Relaxed structures: Pt3PdSi4

The amount of As in Pt3PdSi4 was varied, by putting it in place of one Si atom (site 1 of 4) in cells of 32, 16 and 8 atoms. In each cell the atoms and the lattice relaxed.

As substituting for Si (site 1 of 4) in Pt3PdSi4 (Pm), 6.25% As, relaxed in PBE (VASP):
32
Lattice="-5.6509 0 -6.035 5.6863 0 -6.0446 5.6686 -7.2258 -0.0048" pbc="T T T"
Pt 2.898 -5.442 -10.222
Pt 2.833 -1.914 -10.159
Si 1.076 0 -9.562
Si 1.058 -3.596 -9.543
Si 4.698 -5.429 -8.576
Si -0.971 -1.797 -8.572
Si 4.683 -1.817 -8.582
Pd 2.856 -3.661 -7.865
Pd -2.868 0 -7.921
Pd 2.865 0 -7.897
Pt 0.06 0 -7.279
Pt 0.011 -3.617 -7.235
Pt 5.679 -3.609 -7.24
Si 1.779 -5.412 -6.534
Si 7.508 -5.402 -6.537
Si 1.839 -1.824 -6.532
Si 3.865 0 -5.564
Si -1.796 -3.622 -5.54
Si 3.873 -3.604 -5.545
As -1.816 0 -5.543
Pt 0.012 -5.437 -4.874
Pt 5.724 -5.362 -4.863
Pt 0.055 -1.864 -4.858
Pt 5.68 -1.789 -4.879
Pt 2.881 -1.784 -4.182
Pt 2.815 -5.312 -4.119
Si 1.04 -3.63 -3.504
Si 1.01 0 -3.54
Si 4.666 -5.409 -2.542
Pd 2.838 -3.564 -1.826
Pt -0.023 0 -1.2
Si 1.762 -1.814 -0.494

As substituting for Si (site 1 of 4) in Pt3PdSi4 (Pm), 12.5% As, relaxed in PBE (VASP):
16
Lattice="-5.6863 3.6296 0.0094 5.6863 3.6296 -0.0094 0.0225 3.6296 -6.0576" pbc="T T T"
Si 3.895 7.259 -5.578
As -1.804 7.259 -5.545
Pt 0.049 5.387 -4.873
Pt 0.049 9.131 -4.873
Pt -2.846 5.342 -4.131
Pt 2.84 5.547 -4.14
Si 1.092 3.63 -3.531
Si 1.024 7.259 -3.538
Si 4.685 5.455 -2.555
Si -1.002 5.433 -2.546
Pd 2.864 3.63 -1.862
Pd -2.891 3.63 -1.83
Pt 0.049 3.63 -1.258
Pt -0.027 7.259 -1.219
Si 1.788 1.838 -0.5
Si 1.788 5.421 -0.5

As substituting for Si (site 1 of 4) in Pt3PdSi4 (Pm), 25% As, relaxed in PBE (VASP):
8
Lattice="0 -3.6278 0 -5.7979 0 0.0338 0.0487 0 -6.0691" pbc="T T T"
As -1.78 0 -5.536
Pt -5.69 -1.814 -4.849
Pt -2.954 -1.814 -4.055
Si -4.681 0 -3.514
Si -1.017 -1.814 -2.588
Pd -2.922 0 -1.808
Pt -5.769 0 -1.279
Si -3.982 -1.814 -0.479
